In6PAs5 (C222)

This crystal was derived from Al6PAs5 (C222; itself made from AlAs by substitution) by replacing Al by In.

Method
r2SCAN: meta-GGA DFT (our DFT code), gave the structure
HSE06: hybrid DFT (VASP), at the r2SCAN geometry

Computing times, on virtual CPUs of a shared AMD EPYC server
Method | k-points | One run
r2SCAN (our DFT code) | 5×5×5 | 2.8 min on 1 CPU
r2SCAN+D3(BJ)-ATM (our DFT code) | 5×5×5 | 87 s on 1 CPU
HLE17 (VASP) | 5×5×5 | not given
B1WC (VASP) | 3×3×3 | not given
HSE06 (VASP) | 3×3×3 | not given
One run is the wall time to compute the 12-atom cell from scratch, at fixed geometry with those k-points, plus any analysis of its bands, orbitals and charges, which differs between methods.

The formation energy's elemental references include orthorhombic P. For the thermal conductivity, force constants were fitted to randomly displaced supercells, with k-meshes of their own, for the phonons' Boltzmann equation with three-phonon, four-phonon and isotope scattering. The crystal is perfect, ordered and at its 0 K volume, and conduction and scattering by electrons are left out. With r2SCAN or PBEsol, half of about 90 measured crystals came within a fifth and nine in ten within a factor of 2, not counting the softest and most anharmonic, for which no value is given. Where a gap was too narrow for Born charges, long-range dipole forces are left out, which in tests changed a value by up to about 10%. A random alloy can conduct several times less than an ordered one, and tens of times less if its masses differ widely. A learned potential lacks long-range dipole forces, and is typically 10 to 25% from DFT.

Structure
data_In6PAs5
_symmetry_space_group_name_H-M 'C222'
_symmetry_Int_Tables_number 21
_cell_length_a 6.075
_cell_length_b 18.219
_cell_length_c 6.075
_cell_angle_alpha 90
_cell_angle_beta 90
_cell_angle_gamma 90
loop_
_atom_site_label
_atom_site_fract_x
_atom_site_fract_y
_atom_site_fract_z
In1 0.2542 0.0815 0.7447
In2 0.25 0.25 0.2473
P1 0 0.5 0.5
As1 0 0 0
As2 0 0.3348 0
As3 0 0.1663 0.5

Properties
Property | Method and value
Band gap (eV) | r2SCAN gives 0.23, HSE06 gives 0.52
Formation energy (eV/atom) | r2SCAN gives −0.388
Volume per atom (Å³) | r2SCAN gives 28.02
Mean lattice thermal conductivity at 300 K (W/(m K)) | r2SCAN gives 24.2

The r2SCAN gap is so narrow that the bands may be crossed or inverted. PBEsol in our DFT code disagrees on the formation energy, giving −0.196 eV/atom. The machine-learned potential PET-OMAD-S disagrees on the formation energy, giving −0.197 eV/atom.

Stability
At 0 K, r2SCAN finds no imaginary vibration at the zone centre.